Relaxed structures: BaLaFe2O6

A uniaxial stress strained BaLaFe2O6 along [111]. Positive strain is tensile. The atoms and the rest of the lattice relaxed, so that the only stress is the imposed one.

BaLaFe2O6 (Fm-3m), spin-polarized, unstable to distortion according to a learned potential, relaxed in PBEsol (VASP):
{"group": "Fm-3m", "cell": {"a": 7.698}, "sites": [["Ba", "4a", 0, 0, 0], ["Fe", "8c", 0.25, 0.25, 0.25], ["La", "4b", 0, 0, 0.5], ["O", "24d", 0, 0.25, 0.25]]}

BaLaFe2O6 (Fm-3m), -1% uniaxial strain along [111], spin-polarized, relaxed in PBEsol (VASP):
{"group": "R-3m", "cell": {"a": 5.457, "c": 13.201}, "sites": [["Ba", "3b", 0, 0, 0.5], ["Fe", "6c", 0, 0, 0.2501], ["La", "3a", 0, 0, 0], ["O", "9d", 0, 0.5, 0.5], ["O", "9e", 0, 0.5, 0]]}

BaLaFe2O6 (Fm-3m), -2% uniaxial strain along [111], spin-polarized, relaxed in PBEsol (VASP):
{"group": "R-3m", "cell": {"a": 5.471, "c": 13.068}, "sites": [["Ba", "3b", 0, 0, 0.5], ["Fe", "6c", 0, 0, 0.2502], ["La", "3a", 0, 0, 0], ["O", "9d", 0, 0.5, 0.5], ["O", "9e", 0, 0.5, 0]]}

BaLaFe2O6 (Fm-3m), -3% uniaxial strain along [111], spin-polarized, relaxed in PBEsol (VASP):
{"group": "R-3m", "cell": {"a": 5.485, "c": 12.934}, "sites": [["Ba", "3b", 0, 0, 0.5], ["Fe", "6c", 0, 0, 0.2503], ["La", "3a", 0, 0, 0], ["O", "9d", 0, 0.5, 0.5], ["O", "9e", 0, 0.5, 0]]}

BaLaFe2O6 (Fm-3m), -3% uniaxial strain along [111], other dimensions held, spin-polarized, relaxed in PBEsol (VASP):
{"group": "R-3m", "cell": {"a": 5.444, "c": 12.934}, "sites": [["Ba", "3b", 0, 0, 0.5], ["Fe", "6c", 0, 0, 0.2502], ["La", "3a", 0, 0, 0], ["O", "9d", 0, 0.5, 0.5], ["O", "9e", 0, 0.5, 0]]}
